Computed properties of Mg2AuAl3 (R-3m)

This crystal was built from Mg2RhAl3 (R-3m) by replacing Rh by Au.

Our DFT code relaxed the cell in r2SCAN, with our DFT code's soft PAW datasets, plane waves to 500 eV, Gaussian smearing of 0.1 eV. A copy was also relaxed with PBEsol (our DFT code).

Computing times, on virtual CPUs of a shared AMD EPYC server
Method | k-points | One run
r2SCAN (our DFT code) | 8×8×8 | 34 s on 1 CPU
PBEsol (our DFT code) | 8×8×8 | 22 s on 1 CPU
M06-SX (VASP) | 6×6×6 | not given
HSE06 (our DFT code) | 7×7×7 | 47 s on 4 CPUs
One run is the wall time to compute the 6-atom cell from scratch, at fixed geometry with those k-points, plus any analysis of its bands, orbitals and charges, which differs between methods. M06-SX (VASP) takes its exact exchange from every second k-point along each axis.

The plasma energy is the unscreened one, from the bands' slopes on the Fermi surface, which was sampled on a fine grid of its own, and not on the k-mesh. It is not the plasmon's energy, which is shifted by transitions between bands. Among metals that have been measured, Drude fits to optical data mostly come within 10% of such values for simple and noble metals. They are up to about 40% lower for transition metals and their compounds, and lower still for strongly correlated ones. The mean over directions is a root mean square. Spin-orbit coupling can matter with Au: in tests on metals with 5d elements, it lowered the plasma energy by 5% typically and 17% at most. The product ρλ of resistivity and mean free path follows from the Fermi surface alone, which was sampled on a fine grid of its own, and not on the k-mesh. It assumes one mean free path λ for all electrons, and gives neither ρ nor λ by itself. The smaller it is, the less resistivity a thin film's or wire's surfaces add. As a guide to real films it is rough: among metals that have been measured, fits to resistivity against thickness match it for some, and are larger for most, at times tenfold. The mean over directions is a harmonic one. Spin-orbit coupling can matter with Au: in tests on W and Pt, it raised ρλ by 10 to 25%.

data_Mg2AuAl3
_symmetry_space_group_name_H-M 'R-3m'
_symmetry_Int_Tables_number 166
_cell_length_a 5.34
_cell_length_b 5.34
_cell_length_c 13.049
_cell_angle_alpha 90
_cell_angle_beta 90
_cell_angle_gamma 120
loop_
_atom_site_label
_atom_site_fract_x
_atom_site_fract_y
_atom_site_fract_z
Mg1 0 0 0.3755
Al1 0 0.5 0.5
Au1 0 0 0

At 0 K, PBEsol finds an imaginary vibration in a supercell of 48 atoms, which may only come from too few k-points, though PBEsol in the program GPAW finds no imaginary vibration at the zone centre.

Property | Method and value
Formation energy (eV/atom) | r2SCAN gives −0.209, PBEsol gives −0.204
Volume per atom (Å³) | r2SCAN gives 17.90, PBEsol gives 17.93
Drude plasma energy (mean over directions), in eV | r2SCAN gives 7.07, PBEsol gives 7.30
Resistivity times mean free path, ρλ (mean over directions), in 10⁻¹⁶ Ω m² | r2SCAN gives 10.0, PBEsol gives 9.2

It has no band gap in r2SCAN. It has none in M06-SX or HSE06 either.